Relaxed structures: In3GaAl2Sb6

In In3GaAl2Sb6, every Ga atom was replaced by B, Au or Tl. Each began in the structure of In3GaAl2Sb6, and the atoms and the lattice relaxed within its symmetry.

In3AuAl2Sb6 (Pmm2), relaxed in PBEsol (VASP):
{"group": "Pmm2", "cell": {"a": 4.496, "b": 13.485, "c": 6.276}, "sites": [["Al", "2h", 0.5, 0.1667, 0.5029], ["Au", "1d", 0.5, 0.5, 0.4945], ["In", "1a", 0, 0, 0.0019], ["In", "2g", 0, 0.3347, 0.9975], ["Sb", "1b", 0, 0.5, 0.2733], ["Sb", "1c", 0.5, 0, 0.7364], ["Sb", "2g", 0, 0.1674, 0.2684], ["Sb", "2h", 0.5, 0.3352, 0.7282]]}

In3TlAl2Sb6 (Pmm2), relaxed in PBEsol (VASP):
{"group": "Pmm2", "cell": {"a": 4.538, "b": 13.644, "c": 6.408}, "sites": [["Al", "2h", 0.5, 0.1618, 0.5012], ["In", "1a", 0, 0, 0.0025], ["In", "2g", 0, 0.3259, 0.9993], ["Sb", "1b", 0, 0.5, 0.2318], ["Sb", "1c", 0.5, 0, 0.7403], ["Sb", "2g", 0, 0.1638, 0.2717], ["Sb", "2h", 0.5, 0.3225, 0.7409], ["Tl", "1d", 0.5, 0.5, 0.4991]]}

In3AuAl2Sb6 (Pmm2), held on the lattice of In3GaAl2Sb6, relaxed in r2SCAN (VASP):
{"group": "Pmm2", "cell": {"a": 4.495, "b": 13.486, "c": 6.362}, "sites": [["Al", "2h", 0.5, 0.1663, 0.5028], ["Au", "1d", 0.5, 0.5, 0.4949], ["In", "1a", 0, 0, 0.0019], ["In", "2g", 0, 0.3337, 0.9972], ["Sb", "1b", 0, 0.5, 0.2701], ["Sb", "1c", 0.5, 0, 0.7363], ["Sb", "2g", 0, 0.1669, 0.2695], ["Sb", "2h", 0.5, 0.3341, 0.7288]]}

In3AuAl2Sb6 (Pmm2), held on the lattice of In3GaAl2Sb6, relaxed in PBEsol (VASP):
{"group": "Pmm2", "cell": {"a": 4.48, "b": 13.44, "c": 6.323}, "sites": [["Al", "2h", 0.5, 0.1668, 0.5034], ["Au", "1d", 0.5, 0.5, 0.4934], ["In", "1a", 0, 0, 0.0024], ["In", "2g", 0, 0.3343, 0.9973], ["Sb", "1b", 0, 0.5, 0.2714], ["Sb", "1c", 0.5, 0, 0.7369], ["Sb", "2g", 0, 0.1673, 0.2687], ["Sb", "2h", 0.5, 0.3356, 0.7285]]}
